Trigonal WIr3O8 from first principles

This crystal was built from NbIr3O8 (R-3; itself made from IrO2 by substitution) by replacing Nb by W.

PBEsol: plane-wave DFT (VASP), gave the structure
MACE-MPA-0: machine-learned potential, relaxed for itself

Computing times, on virtual CPUs of a shared server
Method | k-points | One run
PBEsol (VASP) | 6×6×6 | 4.2 min on 1 CPU
r2SCAN (VASP) | 6×6×6 | 2.1 min on 4 CPUs
MACE-MPA-0 | n/a | under 1 s on 1 CPU
One run is the wall time to compute the 12-atom cell from scratch, at fixed geometry with those k-points, plus any analysis of its bands, orbitals and charges, which differs between methods.

The density of states is a broadened average over interpolated bands, and can be 20% or more from the value at the Fermi level itself.

The crystal is trigonal (R-3). Its primitive cell in extended XYZ format, in Å:
12
Lattice="3.4672 -2.0018 -2.8287 -3.4672 -2.0018 -2.8287 0 4.0036 -2.8287" pbc="T T T"
O 0 0 -1.351
O 0.666 -1.579 -5.216
O -1.701 0.213 -5.216
O 1.035 1.367 -5.216
O 0 0 -7.135
O -0.666 1.579 -3.27
O 1.701 -0.213 -3.27
O -1.035 -1.367 -3.27
W 0 0 -4.243
Ir 1.734 -1.001 -1.414
Ir -1.734 -1.001 -1.414
Ir 0 2.002 -1.414

At 0 K, MACE-MPA-0 finds no imaginary vibration at the zone centre.

Property | Method and value
Formation energy (eV/atom) | PBEsol gives −1.138
Volume per atom (Å³) | PBEsol gives 9.82, MACE-MPA-0 gives 10.38
Bulk modulus (GPa) | MACE-MPA-0 gives 256
Density of states within 0.4 eV of E_F (states/eV per atom) | PBEsol gives 0.32

It has no band gap in PBEsol, and the states at the Fermi level are mainly Ir d and O p.